Crystal record: Zr3Nb3Hg2 (R-3)

This crystal was modelled from Zr3Au (Pm-3n) by replacing Au by Hg, then making a 2 + 2 superlattice of Zr and Nb (111) planes.

Method
Quantum ESPRESSO relaxed the cell in PBEsol, with GBRV 1.5 ultrasoft PBEsol pseudopotentials, cutoffs of 40 Ry for the orbitals and 320 Ry for the density, and Gaussian smearing of 0.1 eV. A copy was also relaxed with the machine-learned potential SevenNet-0.

Computing times, on virtual CPUs of a shared server
Method | k-points | One run
PBEsol (Quantum ESPRESSO) | 5×5×5 | 4.4 min on 8 CPUs
SevenNet-0 | n/a | under 1 s on 1 CPU
One run is the wall time to compute the 16-atom cell from scratch, at fixed geometry with those k-points, plus any analysis of its bands, orbitals and charges, which differs between methods.

The density of states is a broadened average over interpolated bands, and can be 20% or more from the value at the Fermi level itself.

Properties
Property | Method and value
Formation energy (eV/atom) | PBEsol gives −0.104, SevenNet-0 gives 0.022
Volume per atom (Å³) | PBEsol gives 19.42, SevenNet-0 gives 20.40
Bulk modulus (GPa) | SevenNet-0 gives 110
Density of states within 0.4 eV of E_F (states/eV per atom) | PBEsol gives 0.99

It has no band gap in PBEsol, and the states at the Fermi level are mainly Nb d and Zr d.

Stability
At 0 K, SevenNet-0 finds no imaginary vibration at the zone centre.

Structure
{"space_group": "R-3 (No. 148, hexagonal axes)", "abc_angstrom": [7.595, 7.595, 18.653], "angles": [90, 90, 120], "sites": [["Nb", "18f", 0.2488, 0.0079, 0.1283], ["Zr", "18f", 0.0761, 0.4133, 0.2874], ["Hg", "6c", 0, 0, 0.2519], ["Hg", "3a", 0, 0, 0], ["Hg", "3b", 0, 0, 0.5]]}